Relaxed structures: Zn2OS

In Zn2OS, every Zn atom was replaced by Mg, Ca, Co or Hg. Each began in the structure of Zn2OS, and the atoms and the lattice relaxed within its symmetry.

Zn2OS (I-42d), relaxed in r2SCAN (VASP):
{"group": "I-42d", "cell": {"a": 4.962, "c": 9.922}, "sites": [["O", "4a", 0, 0, 0], ["S", "4b", 0, 0, 0.5], ["Zn", "8d", 0.1953, 0.75, 0.125]]}

Zn2OS (I-42d), relaxed in PBEsol (VASP):
{"group": "I-42d", "cell": {"a": 4.951, "c": 9.868}, "sites": [["O", "4a", 0, 0, 0], ["S", "4b", 0, 0, 0.5], ["Zn", "8d", 0.1962, 0.75, 0.125]]}

Mg2OS (I-42d), relaxed in PBEsol (VASP):
{"group": "I-42d", "cell": {"a": 5.24, "c": 9.488}, "sites": [["Mg", "8d", 0.1786, 0.75, 0.125], ["O", "4a", 0, 0, 0], ["S", "4b", 0, 0, 0.5]]}

Ca2OS (I-42d), unstable to distortion according to a learned potential, relaxed in PBEsol (VASP):
{"group": "I-42d", "cell": {"a": 6.436, "c": 7.727}, "sites": [["Ca", "8d", 0.1878, 0.75, 0.125], ["O", "4a", 0, 0, 0], ["S", "4b", 0, 0, 0.5]]}

Co2OS (I-42d), not the ground state, relaxed in PBEsol (VASP) (doubtful):
{"group": "I-42d", "cell": {"a": 4.383, "c": 9.889}, "sites": [["Co", "8d", 0.1865, 0.75, 0.125], ["O", "4a", 0, 0, 0], ["S", "4b", 0, 0, 0.5]]}

Hg2OS (I-42d), relaxed in r2SCAN (VASP):
{"group": "I-42d", "cell": {"a": 5.556, "c": 11.199}, "sites": [["Hg", "8d", 0.2063, 0.75, 0.125], ["O", "4a", 0, 0, 0], ["S", "4b", 0, 0, 0.5]]}

Hg2OS (I-42d), relaxed in PBEsol (VASP):
{"group": "I-42d", "cell": {"a": 5.517, "c": 11.137}, "sites": [["Hg", "8d", 0.2085, 0.75, 0.125], ["O", "4a", 0, 0, 0], ["S", "4b", 0, 0, 0.5]]}
